Crystal record: CsLiTeBr5Cl (P1)

CsLiTeBr5Cl was built from CsLiTeCl6 (P312) by replacing 83.3% of the Cl by Br in an ordered pattern.

Method
r2SCAN: meta-GGA DFT (our DFT code), gave the structure
G0W0@HSE06: many-body GW (VASP), at the r2SCAN geometry
PBEsol: plane-wave DFT (our DFT code), relaxed for itself

Computing times, on virtual CPUs of a shared AMD EPYC server
Method | k-points | One run
r2SCAN (our DFT code) | 4×4×3 | 91 s on 1 CPU
PBEsol (our DFT code) | 4×4×3 | 54 s on 1 CPU
LAK (VASP) | 4×4×3 | not given
TASK (VASP) | 4×4×3 | not given
HSE06 (VASP) | 2×2×2 | not given
G0W0@HSE06 (VASP) | 2×2×2 | not given
evGW0@PBEsol (VASP) | 2×2×2 | not given
G0W0+BSE (VASP) | 4×4×3 | not given
One run is the wall time to compute the 9-atom cell from scratch, at fixed geometry with those k-points, plus any analysis of its bands, orbitals and charges, which differs between methods. The time of a method with +BSE in its name includes its semilocal bands and screening, but not the run whose gap it borrows.

The G0W0@HSE06 gap is rough, as its basis and k-mesh aren't fully converged. Spin-orbit coupling is left out of the properties listed below, though the crystal holds Te. The formation energy's elemental references include the Br2 molecule.

Structure
The crystal is triclinic (P1). Its primitive cell in extended XYZ format, in Å:
9
Lattice="7.081 0.0203 0.1804 -3.5231 5.9437 -0.1144 0.207 -0.0318 8.172" pbc="T T T"
Li 0.081 3.987 4.134
Cl 2.734 -0.009 5.558
Br 5.78 2.18 5.839
Br 2.246 3.697 5.792
Br -2.173 3.825 2.505
Br 4.669 0.005 2.625
Br 1.423 2.123 2.578
Te 3.63 1.976 4.166
Cs -3.124 5.913 7.927

Properties
Method | Band gap (eV) | Formation energy (eV/atom) | Volume per atom (Å³) | Mean static permittivity
r2SCAN | 2.90 | −1.236 | 38.26 | 9.0
G0W0@HSE06 | 4.63 | n/a | n/a | n/a
PBEsol | 2.66 | −1.145 | 36.82 | 8.8

In r2SCAN the gap is nearly direct; the valence edge is mainly Br p; the conduction edge is mainly Te p and Br p. The self-consistent evGW0@PBEsol in the program VASP gives a band gap of 4.57 eV. TASK in the program GPAW has no result, as it didn't converge within the allowed steps. Excitons were added by the Bethe-Salpeter equation (G0W0+BSE, in VASP), on PBEsol bands moved rigidly to the gap of G0W0@HSE06. In tests, such excitons' binding energies lay up to 35% above those of published calculations. The ions are held still. In a polar crystal their screening weakens the real binding, at times severalfold if it is well under 1 eV. The equation's k-mesh and limited bands can put its refractive index 5% off, or 10% near the absorption edge. Too narrow a borrowed gap puts the excitons too low by as much, and an index too high. In G0W0+BSE, the lowest direct exciton's binding energy is 1.23 eV, the lowest bright exciton's energy is 3.61 eV and the mean refractive index at 589 nm is 2.01. The binding energy counts from the smallest direct gap, and that exciton is dark or weak.

Stability
At 0 K, r2SCAN finds no imaginary vibration at the zone centre, though the machine-learned potential PET-OMAD-S finds a vibration that is very soft or unstable.